Relaxed structures: Ni2ZrGe2

Films of Ni2ZrGe2 with (100) faces were cut to different thicknesses. Each has the bulk's composition, and bare surfaces. Indices refer to the conventional cell of the ordered crystal (I4/mmm). The in-plane lattice was held at the bulk's, and all atoms relaxed.

The (100) surface of Ni2ZrGe2 (I4/mmm), 3.8 Å film, relaxed in r2SCAN:
10
Lattice="9.9528 0 0 0 3.8364 0 0 0 14.9048" pbc="T T F"
Ge 1.425 1.918 6.143
Ge 8.528 1.918 6.143
Ni 2.541 0 6.656
Ni 7.412 0 6.656
Zr 4.976 1.918 7.306
Zr 0 0 7.599
Ni 2.435 1.918 8.249
Ni 7.517 1.918 8.249
Ge 3.551 0 8.762
Ge 6.402 0 8.762

The (100) surface of Ni2ZrGe2 (I4/mmm), 3.8 Å film, relaxed in PBEsol:
10
Lattice="9.9451 0 0 0 3.8096 0 0 0 14.9048" pbc="T T F"
Ge 1.419 1.905 6.136
Ge 8.526 1.905 6.136
Ni 2.564 0 6.654
Ni 7.381 0 6.654
Zr 4.973 1.905 7.309
Zr 0 0 7.596
Ni 2.409 1.905 8.25
Ni 7.536 1.905 8.25
Ge 3.553 0 8.769
Ge 6.392 0 8.769

The (100) surface of Ni2ZrGe2 (I4/mmm), 5.7 Å film, relaxed in r2SCAN:
15
Lattice="9.9528 0 0 0 3.8364 0 0 0 16.8096" pbc="T T F"
Ge 1.243 1.918 6.2
Ge 8.71 1.918 6.2
Ni 2.347 0 6.636
Ni 7.606 0 6.636
Zr 4.976 1.918 6.849
Zr 0 0 8.405
Ge 3.706 0 8.405
Ge 6.247 0 8.405
Ni 2.256 1.918 8.405
Ni 7.697 1.918 8.405
Zr 4.976 1.918 9.96
Ni 2.347 0 10.173
Ni 7.606 0 10.173
Ge 1.243 1.918 10.609
Ge 8.71 1.918 10.609

The (100) surface of Ni2ZrGe2 (I4/mmm), 5.7 Å film, relaxed in PBEsol:
15
Lattice="9.9451 0 0 0 3.8096 0 0 0 16.8096" pbc="T T F"
Ge 1.24 1.905 6.213
Ge 8.705 1.905 6.213
Ni 2.364 0 6.635
Ni 7.581 0 6.635
Zr 4.973 1.905 6.849
Zr 0 0 8.405
Ge 3.714 0 8.405
Ge 6.231 0 8.405
Ni 2.261 1.905 8.405
Ni 7.684 1.905 8.405
Zr 4.973 1.905 9.961
Ni 2.364 0 10.175
Ni 7.581 0 10.175
Ge 1.24 1.905 10.597
Ge 8.705 1.905 10.597

The (100) surface of Ni2ZrGe2 (I4/mmm), 7.6 Å film, relaxed in r2SCAN:
20
Lattice="9.9528 0 0 0 3.8364 0 0 0 18.7144" pbc="T T F"
Ge 1.271 1.918 6.192
Ge 8.682 1.918 6.192
Ni 2.432 0 6.607
Ni 7.52 0 6.607
Zr 4.976 1.918 6.851
Zr 0 0 8.243
Ni 2.421 1.918 8.291
Ni 7.532 1.918 8.291
Ge 3.755 0 8.487
Ge 6.198 0 8.487
Ge 1.222 1.918 10.227
Ge 8.731 1.918 10.227
Ni 2.556 0 10.423
Ni 7.397 0 10.423
Zr 4.976 1.918 10.472
Zr 0 0 11.864
Ni 2.544 1.918 12.107
Ni 7.409 1.918 12.107
Ge 3.705 0 12.522
Ge 6.248 0 12.522

The (100) surface of Ni2ZrGe2 (I4/mmm), 7.6 Å film, relaxed in PBEsol:
20
Lattice="9.9451 0 0 0 3.8096 0 0 0 18.7144" pbc="T T F"
Ge 1.265 1.905 6.205
Ge 8.68 1.905 6.205
Ni 2.449 0 6.613
Ni 7.496 0 6.613
Zr 4.973 1.905 6.861
Zr 0 0 8.262
Ni 2.424 1.905 8.294
Ni 7.521 1.905 8.294
Ge 3.758 0 8.499
Ge 6.187 0 8.499
Ge 1.215 1.905 10.216
Ge 8.73 1.905 10.216
Ni 2.549 0 10.42
Ni 7.396 0 10.42
Zr 4.973 1.905 10.453
Zr 0 0 11.853
Ni 2.524 1.905 12.102
Ni 7.421 1.905 12.102
Ge 3.707 0 12.509
Ge 6.238 0 12.509
